Relaxed structures: In4GaAs3Sb2

Films of In4GaAs3Sb2 with (11-20) faces were cut to different thicknesses. Each has the bulk's composition, and bare surfaces. Indices refer to the conventional cell of the ordered crystal (R3m). The in-plane lattice was held at the bulk's, and all atoms relaxed.

The (11-20) surface of In4GaAs3Sb2 (R3m), 4.4 Å film, relaxed in r2SCAN:
20
Lattice="18.1673 0.0027 0 -1.0617 7.5284 0 0 0 15.1861" pbc="T T F"
Sb 14.587 0.535 6.004
Sb 2.945 6.763 6.041
As -0.328 3.64 6.278
As 10.287 4.96 6.282
As 7.009 2.071 6.581
In 17.015 1.328 7.236
In 1.997 4.396 7.244
In 12.603 5.714 7.275
Ga 5.206 7.366 7.267
In 9.398 2.764 7.413
In 8.867 6.529 7.773
In 2.528 0.632 7.942
In 13.134 1.949 7.911
Ga 5.737 3.602 7.919
In 16.485 5.093 7.95
As 6.479 5.836 8.605
As 10.818 1.196 8.904
As -0.859 7.404 8.909
Sb 3.476 2.999 9.145
Sb 14.056 4.299 9.182

The (11-20) surface of In4GaAs3Sb2 (R3m), 4.4 Å film, relaxed in PBEsol:
20
Lattice="18.0944 0.0038 0 -1.057 7.4951 0 0 0 15.1861" pbc="T T F"
Sb 14.534 0.53 6.01
Sb 2.938 6.725 6.042
As -0.324 3.619 6.267
As 10.243 4.952 6.271
As 6.985 2.056 6.547
In 16.943 1.327 7.254
In 1.986 4.376 7.258
In 12.547 5.694 7.288
Ga 5.189 7.327 7.278
In 9.358 2.761 7.408
In 8.829 6.509 7.778
In 2.515 0.629 7.929
In 13.075 1.946 7.898
Ga 5.718 3.58 7.908
In 16.415 5.075 7.932
As 6.457 5.803 8.639
As 10.771 1.205 8.915
As -0.852 7.367 8.919
Sb 3.466 2.977 9.144
Sb 14.005 4.277 9.176

The (11-20) surface of In4GaAs3Sb2 (R3m), 6.6 Å film, relaxed in r2SCAN:
30
Lattice="18.1673 0.0027 0 -1.0617 7.5284 0 0 0 17.3722" pbc="T T F"
Sb 14.393 0.81 6.065
Sb 2.867 6.92 6.083
As -0.501 3.794 6.284
As 9.963 5.251 6.297
As 6.875 2.167 6.512
In 2.011 4.343 6.779
In 12.486 5.765 6.796
In 17.06 1.305 6.892
In 9.393 2.779 6.961
Ga 5.285 7.346 7.07
In 2.922 0.152 8.686
As 10.788 1.307 8.686
In 13.466 1.582 8.686
Sb 3.498 2.916 8.686
Ga 6.153 3.21 8.686
Sb 14.026 4.358 8.686
In 16.878 4.712 8.686
As 6.456 5.836 8.686
In 9.135 6.203 8.686
As -0.823 7.375 8.686
Ga 5.285 7.346 10.302
In 9.393 2.779 10.411
In 17.06 1.305 10.48
In 2.011 4.343 10.593
In 12.486 5.765 10.576
As 6.875 2.167 10.86
As -0.501 3.794 11.088
As 9.963 5.251 11.075
Sb 14.393 0.81 11.307
Sb 2.867 6.92 11.289

The (11-20) surface of In4GaAs3Sb2 (R3m), 6.6 Å film, relaxed in PBEsol:
30
Lattice="18.0944 0.0038 0 -1.057 7.4951 0 0 0 17.3722" pbc="T T F"
Sb 14.336 0.813 6.078
Sb 2.851 6.897 6.089
As -0.506 3.784 6.282
As 9.917 5.244 6.296
As 6.836 2.159 6.505
In 1.999 4.331 6.806
In 12.433 5.746 6.824
In 16.991 1.304 6.915
In 9.348 2.778 6.977
Ga 5.261 7.31 7.089
In 2.925 0.134 8.686
As 10.745 1.301 8.686
In 13.418 1.558 8.686
Sb 3.495 2.894 8.686
Ga 6.148 3.186 8.686
Sb 13.979 4.327 8.686
In 16.821 4.676 8.686
As 6.437 5.794 8.686
In 9.106 6.169 8.686
As -0.809 7.331 8.686
Ga 5.261 7.31 10.283
In 9.348 2.778 10.395
In 16.991 1.304 10.457
In 12.433 5.746 10.548
In 1.999 4.331 10.566
As 6.836 2.159 10.867
As -0.506 3.784 11.09
As 9.917 5.244 11.077
Sb 14.336 0.813 11.294
Sb 2.851 6.897 11.283

The (11-20) surface of In4GaAs3Sb2 (R3m), 8.7 Å film, relaxed in r2SCAN:
40
Lattice="18.1673 0.0027 0 -1.0617 7.5284 0 0 0 19.5583" pbc="T T F"
Sb 14.373 0.793 5.921
Sb 2.941 6.889 5.962
As -0.484 3.807 6.275
As 9.993 5.215 6.281
As 6.837 2.18 6.652
In 1.999 4.412 6.885
In 12.48 5.82 6.89
In 16.949 1.371 6.98
In 9.329 2.829 7.161
Ga 5.237 7.361 7.217
In 2.783 0.274 8.371
In 13.344 1.686 8.422
In 16.819 4.813 8.572
In 9.102 6.267 8.551
Ga 6.055 3.303 8.721
As -0.904 7.453 8.705
As 10.725 1.342 8.788
Sb 3.414 2.974 8.805
Sb 13.998 4.401 8.758
As 6.45 5.883 8.772
Sb 14.529 0.636 10.801
As 6.981 2.119 10.786
As 10.194 5.106 10.77
Sb 2.883 6.738 10.753
Ga 5.524 7.067 10.837
As -0.373 3.689 10.854
In 17.35 1.049 10.986
In 9.633 2.503 11.007
In 12.814 5.45 11.136
In 2.252 4.038 11.187
Ga 5.768 3.597 12.342
In 8.798 6.593 12.397
In 16.418 5.135 12.578
In 2.53 0.648 12.674
In 13.011 2.056 12.668
As 6.306 5.944 12.906
As 0.047 0.043 13.283
As 10.524 1.451 13.278
Sb 3.472 3.125 13.596
Sb 13.842 4.557 13.638

The (11-20) surface of In4GaAs3Sb2 (R3m), 8.7 Å film, relaxed in PBEsol:
40
Lattice="18.0944 0.0038 0 -1.057 7.4951 0 0 0 19.5583" pbc="T T F"
Sb 14.318 0.787 5.927
Sb 2.931 6.855 5.963
As -0.486 3.797 6.283
As 9.96 5.198 6.286
As 6.796 2.169 6.656
In 1.986 4.403 6.929
In 12.434 5.803 6.936
In 16.868 1.376 7.013
In 9.281 2.827 7.19
Ga 5.207 7.323 7.244
In 2.773 0.273 8.355
In 13.292 1.677 8.412
In 16.758 4.79 8.582
In 9.073 6.237 8.554
Ga 6.037 3.286 8.731
As -0.897 7.419 8.711
As 10.685 1.335 8.798
Sb 3.401 2.958 8.833
Sb 13.95 4.377 8.787
As 6.432 5.845 8.783
Sb 2.873 6.706 10.725
Sb 14.478 0.63 10.772
As 6.961 2.097 10.775
As -0.368 3.671 10.847
As 10.157 5.083 10.76
Ga 5.508 7.034 10.827
In 17.286 1.042 10.976
In 9.601 2.489 11.004
In 12.763 5.425 11.147
In 2.244 4.021 11.203
Ga 5.736 3.575 12.315
In 8.753 6.574 12.368
In 16.34 5.124 12.546
In 2.514 0.655 12.629
In 12.962 2.055 12.623
As 6.267 5.917 12.902
As 0.043 0.05 13.275
As 10.488 1.45 13.272
Sb 3.46 3.107 13.595
Sb 13.789 4.535 13.631
